Relaxed structures: Rh2PtCu3

In Rh2PtCu3, a fraction x of the Pt atoms was replaced by Ir. Every composition used one cell of 12 atoms with 2 of these sites, and the atoms and the lattice relaxed.

Rh2PtCu3 (Pm), relaxed in r2SCAN (our DFT code):
{"group": "Pm", "cell": {"a": 3.755, "b": 3.814, "c": 5.76, "beta": 108.98}, "sites": [["Cu", "1a", 0.0028, 0, 0.0058], ["Cu", "1a", 0.6602, 0, 0.3204], ["Cu", "1b", 0.5031, 0.5, 0.006], ["Pt", "1a", 0.3337, 0, 0.6673], ["Rh", "1b", 0.1633, 0.5, 0.3268], ["Rh", "1b", 0.837, 0.5, 0.6737]]}

Rh2PtCu3 (Pm), relaxed in PBEsol (our DFT code):
{"group": "Pm", "cell": {"a": 3.738, "b": 3.787, "c": 5.742, "beta": 108.97}, "sites": [["Cu", "1a", 0.0026, 0, 0.0054], ["Cu", "1a", 0.6606, 0, 0.3213], ["Cu", "1b", 0.5029, 0.5, 0.0058], ["Pt", "1a", 0.3336, 0, 0.6673], ["Rh", "1b", 0.1635, 0.5, 0.3271], ["Rh", "1b", 0.8367, 0.5, 0.6732]]}

Rh2PtCu3 (Pm), relaxed in SOGGA (VASP):
{"group": "Pm", "cell": {"a": 3.725, "b": 3.772, "c": 5.726, "beta": 108.96}, "sites": [["Cu", "1a", 0.0025, 0, 0.0051], ["Cu", "1a", 0.6608, 0, 0.3216], ["Cu", "1b", 0.5028, 0.5, 0.0056], ["Pt", "1a", 0.3336, 0, 0.6672], ["Rh", "1b", 0.1638, 0.5, 0.3276], ["Rh", "1b", 0.8365, 0.5, 0.6729]]}

Rh2PtCu3 (Pm), relaxed in r2SCAN+SOC (our DFT code):
{"group": "Pm", "cell": {"a": 3.758, "b": 3.802, "c": 5.772, "beta": 108.96}, "sites": [["Cu", "1a", 0.0026, 0, 0.0054], ["Cu", "1a", 0.6604, 0, 0.3209], ["Cu", "1b", 0.5031, 0.5, 0.0061], ["Pt", "1a", 0.3337, 0, 0.6673], ["Rh", "1b", 0.1633, 0.5, 0.3268], ["Rh", "1b", 0.8369, 0.5, 0.6736]]}

Rh2PtCu3 (Pm), relaxed in HSE06 (our DFT code):
{"group": "Pm", "cell": {"a": 3.732, "b": 3.831, "c": 5.811, "beta": 108.66}, "sites": [["Cu", "1a", 0.0026, 0, 0.0054], ["Cu", "1a", 0.6597, 0, 0.3197], ["Cu", "1b", 0.5027, 0.5, 0.0054], ["Pt", "1a", 0.3329, 0, 0.6653], ["Rh", "1b", 0.1663, 0.5, 0.3336], ["Rh", "1b", 0.8358, 0.5, 0.6706]]}

Rh4IrPtCu6 (Cm), relaxed in PBEsol (our DFT code):
{"group": "Cm", "cell": {"a": 7.451, "b": 7.5, "c": 5.782, "beta": 108.8}, "sites": [["Cu", "2a", 0.0021, 0.5, 0.9964], ["Cu", "2a", 0.1673, 0.5, 0.6759], ["Cu", "2a", 0.1715, 0, 0.6788], ["Cu", "2a", 0.4962, 0.5, 0.9972], ["Cu", "4b", 0.2485, 0.2513, 0.994], ["Ir", "2a", 0.3339, 0.5, 0.3379], ["Pt", "2a", 0.3328, 0, 0.3304], ["Rh", "4b", 0.0821, 0.2496, 0.3281], ["Rh", "4b", 0.4175, 0.2537, 0.6696]]}

Rh4IrPtCu6 (Cm), relaxed in SOGGA (VASP):
{"group": "Cm", "cell": {"a": 7.427, "b": 7.474, "c": 5.766, "beta": 108.79}, "sites": [["Cu", "2a", 0.0019, 0.5, 0.9966], ["Cu", "2a", 0.1674, 0.5, 0.6759], ["Cu", "2a", 0.1712, 0, 0.6785], ["Cu", "2a", 0.4965, 0.5, 0.9972], ["Cu", "4b", 0.2486, 0.2511, 0.9941], ["Ir", "2a", 0.3339, 0.5, 0.3376], ["Pt", "2a", 0.3329, 0, 0.3307], ["Rh", "4b", 0.0821, 0.2496, 0.3284], ["Rh", "4b", 0.4174, 0.2534, 0.6693]]}

Rh4IrPtCu6 (Cm), relaxed in r2SCAN+SOC (our DFT code):
{"group": "Cm", "cell": {"a": 7.496, "b": 7.532, "c": 5.808, "beta": 108.82}, "sites": [["Cu", "2a", 0.002, 0.5, 0.9963], ["Cu", "2a", 0.167, 0.5, 0.6765], ["Cu", "2a", 0.1721, 0, 0.6795], ["Cu", "2a", 0.4961, 0.5, 0.9967], ["Cu", "4b", 0.2485, 0.2514, 0.9937], ["Ir", "2a", 0.3339, 0.5, 0.3377], ["Pt", "2a", 0.3326, 0, 0.3298], ["Rh", "4b", 0.0821, 0.2496, 0.3283], ["Rh", "4b", 0.4175, 0.2539, 0.6697]]}

Rh4IrPtCu6 (Cm), relaxed in HSE06 (our DFT code):
{"group": "Cm", "cell": {"a": 7.438, "b": 7.553, "c": 5.879, "beta": 108.43}, "sites": [["Cu", "2a", 0.0025, 0.5, 0.9976], ["Cu", "2a", 0.1651, 0.5, 0.6768], ["Cu", "2a", 0.1741, 0, 0.6795], ["Cu", "2a", 0.4957, 0.5, 0.9966], ["Cu", "4b", 0.2487, 0.2513, 0.9943], ["Ir", "2a", 0.3348, 0.5, 0.3417], ["Pt", "2a", 0.3326, 0, 0.3299], ["Rh", "4b", 0.0834, 0.2497, 0.3328], ["Rh", "4b", 0.4154, 0.256, 0.662]]}

Rh2IrCu3 (Amm2), relaxed in r2SCAN (our DFT code):
{"group": "Amm2", "cell": {"a": 3.733, "b": 3.735, "c": 11.065}, "sites": [["Cu", "2a", 0, 0, 0.339], ["Cu", "2a", 0, 0, 0.9994], ["Cu", "2b", 0.5, 0, 0.4966], ["Ir", "2a", 0, 0, 0.6678], ["Rh", "2b", 0.5, 0, 0.1644], ["Rh", "2b", 0.5, 0, 0.8325]]}
